Cd2SnGeBi4 (Ama2)

This crystal was modelled from Cd2SnGeAs4 (I-42m) by rearranging the Ge and Cd atoms into a pattern of space group Ama2, then replacing As by Bi.

VASP relaxed the cell in r2SCAN, with PBE PAW potentials (Ge_d, Cd, Sn_d, Bi_d), a 500 eV cutoff, Gaussian smearing of 0.1 eV. A copy was also relaxed with PBEsol (GPAW) and the machine-learned potential MACE-MPA-0.

Computing times, on virtual CPUs of a shared Intel Xeon server
Method | k-points | One run
r2SCAN (VASP) | 5×5×4 | not given
r2SCAN (GPAW) | 5×5×4 | 55 min on 8 CPUs
PBEsol (GPAW) | 5×5×4 | 7.3 min on 8 CPUs
rMS-RPBEl (VASP) | 5×5×4 | not given
HSE06 (VASP) | 3×3×2 | not given
MACE-MPA-0 | n/a | under 1 s on 1 CPU
One run is the wall time to compute the 16-atom cell from scratch, at fixed geometry with those k-points, plus any analysis of its bands, orbitals and charges, which differs between methods.

{"space_group": "Ama2 (No. 40)", "abc_angstrom": [9.452, 9.411, 13.245], "angles": [90, 90, 90], "sites": [["Cd", "4b", 0.25, 0.2667, 0.2534], ["Bi", "8c", 0.0003, 0.2518, 0.3796], ["Bi", "4b", 0.25, 0.0054, 0.1222], ["Bi", "4b", 0.25, 0.4972, 0.1178], ["Ge", "4a", 0, 0, 0.9958], ["Cd", "4a", 0, 0, 0.5037], ["Sn", "4b", 0.25, 0.239, 0.7479]]}

At 0 K, MACE-MPA-0 finds a vibration that is very soft or unstable. In r2SCAN it is unstable against its elements.

Property | Method and value
Formation energy (eV/atom) | r2SCAN gives 0.130, PBEsol gives 0.175, MACE-MPA-0 gives 0.134
Volume per atom (Å³) | r2SCAN gives 36.82, PBEsol gives 35.81, MACE-MPA-0 gives 37.73
Bulk modulus (GPa) | MACE-MPA-0 gives 31

It has no band gap in r2SCAN.